Relaxed structures: YScN2

In YScN2, every Sc atom was replaced by Al or In. Each began in the structure of YScN2, and the atoms and the lattice relaxed within its symmetry.

YAlN2 (P4/mmm), held on the lattice of YScN2, relaxed in PBEsol (VASP):
{"group": "P4/mmm", "cell": {"a": 3.315, "c": 4.675}, "sites": [["Al", "1d", 0.5, 0.5, 0.5], ["N", "1b", 0, 0, 0.5], ["N", "1c", 0.5, 0.5, 0], ["Y", "1a", 0, 0, 0]]}
